Computed properties of TiPt2Al (Fm-3m)

TiPt2Al was built from TiCu2Al (Fm-3m) by replacing Cu by Pt.

How was it computed?
PBEsol: plane-wave DFT (our DFT code), gave the structure
HSE06: hybrid DFT (our DFT code), relaxed for itself
PET-OMAD-S: machine-learned potential, relaxed for itself
mBEEF: meta-GGA DFT (VASP), relaxed for itself

Computing times, on virtual CPUs of a shared Intel Xeon server
Method | k-points | One run
PBEsol (our DFT code) | 12×12×12 | 35 s on 1 CPU
mBEEF (VASP) | 12×12×12 | not given
r2SCAN (VASP) | 12×12×12 | not given
HSE06 (our DFT code) | 10×10×10 | 68 s on 6 CPUs
RPA@r2SCAN (VASP) | n/a | not given
PET-OMAD-S | n/a | under 1 s on 1 CPU
PBEsol+DMFT (w2dynamics) | 16×16×16 | not given
One run is the wall time to compute the 4-atom cell from scratch, at fixed geometry with those k-points, plus any analysis of its bands, orbitals and charges, which differs between methods. The RPA's time for a cell covers about twenty starts of its program, on the primitive cell and several k-meshes, which count as one run. DMFT's k-points and times are for primitive cells, which can have fewer atoms, and one run covers its bands and all the iterations of its loop.

A machine-learned potential finds that this structure, once disturbed, distorts and gains at least 54 meV per atom. The Fermi velocity is from interpolated bands, which at times puts it 10 to 20% too low. HSE06 tends to make a metal's bands too wide and its moments too large, so a GGA is often nearer to measurement. mBEEF is a meta-GGA that was fitted to molecules, solids and adsorption together. The density of states is a broadened average over interpolated bands, and can be 20% or more from the value at the Fermi level itself.

What does the calculation predict?
Property | PBEsol | HSE06 | PET-OMAD-S | mBEEF
Formation energy (eV/atom) | −0.927 | −1.077 | −0.921 | −1.106
Volume per atom (Å³) | 15.00 | 15.13 | 14.93 | 14.84
Density of states at E_F (states/eV per atom) | 0.84 | 0.58 | n/a | 0.71
Highest phonon at Γ (cm⁻¹) | 269 | 276 | 271 | n/a
Mean Fermi velocity (10⁵ m/s) | 3.9 | 5.4 | n/a | 4.5

It has no band gap in PBEsol, and the states at the Fermi level are mainly Ti d and Pt d. It has none in HSE06 either. The force field EAM disagrees on the volume per atom, giving 16.26 Å³. Dynamical mean-field theory (PBEsol+DMFT in w2dynamics; U = 3.7 eV and J = 0.57 eV on Ti d) describes the paramagnet at 600 K. Such results depend on U and J. The paramagnet is a Fermi liquid. It has a mass enhancement of 1.1 and no large unscreened d moment.

What is known of its stability?
At 0 K, PBEsol finds it unstable, with imaginary vibration at the zone centre (down to 49i cm⁻¹). The RPA's numerical error is about 5 meV per atom in a crystal with a clear gap and 15 in one without, or at times three times that, so it doesn't resolve smaller differences. In RPA@r2SCAN (VASP), at the PBEsol geometry and so with some strain energy, this crystal's formation energy from the elements is −0.921 eV/atom.

Where are the atoms?
The crystal is cubic (Fm-3m). Its primitive cell in extended XYZ format, in Å:
4
Lattice="0 3.107 3.107 3.107 0 3.107 3.107 3.107 0" pbc="T T T"
Al 3.107 3.107 3.107
Ti 0 0 0
Pt 1.554 1.554 1.554
Pt 4.661 4.661 4.661